Ba3B2Cr3O12 (P-62m)

The starting structure is that of Ba3B2Ti3O12 (P-62m), with Ti replaced by Cr.

Method
VASP relaxed the atoms and the lattice in PBE+U, with PBE PAW potentials (B, O, Cr_pv, Ba_sv_GW), a 520 eV cutoff, Gaussian smearing of 0.05 eV, U = 3.7 eV on Cr d and 3×3×6 k-points along the computed cell's own vectors. r2SCAN was run once at that geometry, with no U, from the same starting spins. Its potential for Cr has the 3p shell in the core. The spins are collinear and spin–orbit coupling is left out, so no moment has an orbital part. An atom's moment is the part within a sphere round it, so the atoms' moments needn't add up to the cell's. In a test, such moments on V to Ni lay typically 0.2 to 0.4 μB from measured ordered moments. In a test, a search of spin orders like the one below ended with antiparallel spins for three in four known antiferromagnets, and with parallel ones for seven in eight ferromagnets.

Computing times, on virtual CPUs of a shared Intel Xeon server
Method | k-points | Work | Runs | Total CPU time
PBE+U (VASP) | 3×3×6 | 1 cell of 20 atoms, relaxed | 5 | 90 min
r2SCAN (VASP) | 3×3×6 | 1 cell of 20 atoms, fixed geometry | 1 | 32 min
A total includes any relaxation, mostly from another method's geometry, and further runs for band edges, spin states, other properties or references, whose cells and meshes can differ.

In a metal, r2SCAN tends to overstate moments. The PBE+U formation energy is against the pure elements, each relaxed by the same method but with no U on Cr. It includes the fitted corrections of Wang et al. (2021) that the Materials Project uses: −0.687 eV for each O and −1.999 eV for each Cr. In a test on known compounds, such values lay typically 0.05 eV per atom from measured enthalpies, and over 0.18 in one case of ten. It doesn't show whether the crystal is stable against other compounds.

Structure
The crystal is hexagonal (P-62m). Its 20-atom cell in extended XYZ format, in Å:
20
Lattice="8.7997 0 0 -4.3999 7.6208 0 0 0 3.7892" pbc="T T T"
B 4.4 2.54 0
B 0 5.081 0
O -0.617 3.846 0
O 3.639 1.389 0
O 5.778 2.457 0
O 3.783 3.775 0
O 1.378 5.164 0
O -0.761 6.232 0
O -1.134 1.963 1.895
O 2.267 0 1.895
O 3.266 5.657 1.895
O -3.568 6.18 0
O 7.136 0 0
O 0.832 1.441 0
Cr 3.385 5.863 0
Cr 2.029 0 0
Cr -1.015 1.757 0
Ba 1.794 3.107 1.895
Ba 5.212 0 1.895
Ba -2.606 4.513 1.895

Spin moments in μB, in the same order of atoms:
PBE+U: 0.00 0.00 −0.01 −0.01 −0.01 −0.01 −0.01 −0.01 −0.22 −0.22 −0.22 −0.16 −0.16 −0.16 2.39 2.39 2.39 0.00 0.00 0.00
r2SCAN: 0.00 0.00 0.01 0.01 0.01 0.01 0.01 0.01 −0.17 −0.17 −0.17 −0.10 −0.10 −0.10 2.24 2.24 2.24 0.00 0.00 0.00

Results
Property | Method and value
Net spin moment of the 20-atom cell | PBE+U gives 6.00 μB, r2SCAN gives 6.00 μB
Formation energy | PBE+U gives −2.643 eV/atom
Volume | PBE+U gives 12.71 Å³ per atom

In PBE+U the state given has parallel spins, and no gap or one of under 0.1 eV. Its spins started with sizes of 4 μB on Cr. The crystal was first relaxed from a start with parallel spins, and one other pattern of signs was then tried at that geometry. The first state is the one given. The other had antiparallel spins that don't cancel, with a net moment of 2.03 μB for this cell, and lay 85 meV per atom of Cr above it. An order that wasn't tried may lie lower. The relaxation kept the symmetry of the atoms and their starting spins. Any distortions of under 0.02 Å were then averaged out.